Bi4Mn3FeO12 (R3)

The starting structure is that of Bi2CrFeO6 (R3), with Cr replaced by Mn, and the Fe on one of its sites replaced by Mn.

Method
VASP relaxed the atoms and the lattice in PBE+U, with PBE PAW potentials (O, Mn_pv, Fe_pv, Bi), a 520 eV cutoff, Gaussian smearing of 0.05 eV, U = 3.9 eV on Mn d, U = 5.3 eV on Fe d and 5×5×5 k-points along the computed cell's own vectors. r2SCAN was run once at that geometry, with no U, from the same starting spins. The spins are collinear and spin–orbit coupling is left out, so no moment has an orbital part. An atom's moment is the part within a sphere round it, so the atoms' moments needn't add up to the cell's. In a test, such moments on V to Ni lay typically 0.2 to 0.4 μB from measured ordered moments. In a test, a search of spin orders like the one below ended with antiparallel spins for three in four known antiferromagnets, and with parallel ones for seven in eight ferromagnets.

Computing times, on virtual CPUs of a shared server
Method | k-points | Work | Runs | Total CPU time
PBE+U (VASP) | 5×5×5 | 1 cell of 20 atoms, relaxed | 11 | 5.1 h
r2SCAN (VASP) | 5×5×5 | 1 cell of 20 atoms, fixed geometry | 1 | 65 min
A total includes any relaxation, mostly from another method's geometry, and further runs for band edges, spin states, other properties or references, whose cells and meshes can differ.

A machine-learned potential finds that the relaxed structure, once disturbed, distorts and gains about 7 meV per atom or more. In a metal, r2SCAN tends to overstate moments. The PBE+U formation energy is against the pure elements, each relaxed by the same method but with no U on Mn or Fe. It includes the fitted corrections of Wang et al. (2021) that the Materials Project uses: −0.687 eV for each O, −1.668 eV for each Mn and −2.256 eV for each Fe. In a test on known compounds, such values lay typically 0.05 eV per atom from measured enthalpies, and over 0.18 in one case of ten. It doesn't show whether the crystal is stable against other compounds.

Results
Property | Method and value
Net spin moment of the 20-atom cell | PBE+U gives 7.00 μB, r2SCAN gives 7.00 μB
Formation energy | PBE+U gives −1.764 eV/atom
Volume | PBE+U gives 12.88 Å³ per atom

In PBE+U the state given has antiparallel spins that don't cancel, and no gap or one of under 0.1 eV. Its spins started with sizes of 5 μB on Mn and 5 μB on Fe. The crystal was first relaxed from a start with parallel spins, and two other patterns of signs were then tried at that geometry. The lower lay 7 meV per atom of Fe or Mn below the first state, so it was relaxed in its turn and is the one given. The first had parallel spins, with a net moment of 17.00 μB for this cell. So small a difference leaves the true order open. The relaxation kept the symmetry of the atoms and their starting spins. Any distortions of under 0.02 Å were then averaged out.

Structure
The crystal is trigonal, R3 (No. 146, hexagonal axes), with a = 5.633 Å, c = 28.133 Å. These and the sites are of the conventional cell, and the computed one has 20 atoms.

Element | Site | Position | Spin moment in PBE+U (μB) | Spin moment in r2SCAN (μB)
O | 9b | 0.5791, 0.0182, 0.0171 | −0.08 | −0.02
O | 9b | 0.3144, 0.2342, 0.1855 | −0.09 | −0.06
O | 9b | 0.0970, 0.3494, 0.1018 | −0.11 | −0.11
O | 9b | 0.4414, 0.0198, 0.2676 | −0.08 | −0.02
Mn | 3a | 0, 0, 0.8870 | 3.91 | 3.66
Mn | 3a | 0, 0, 0.3864 | 4.08 | 3.86
Mn | 3a | 0, 0, 0.6367 | 4.03 | 3.83
Fe | 3a | 0, 0, 0.1353 | −4.23 | −4.02
Bi | 3a | 0, 0, 0.7460 | 0.02 | 0.02
Bi | 3a | 0, 0, 0.2455 | 0.02 | 0.02
Bi | 3a | 0, 0, 0.9959 | 0.04 | 0.04
Bi | 3a | 0, 0, 0.4962 | 0.00 | 0.01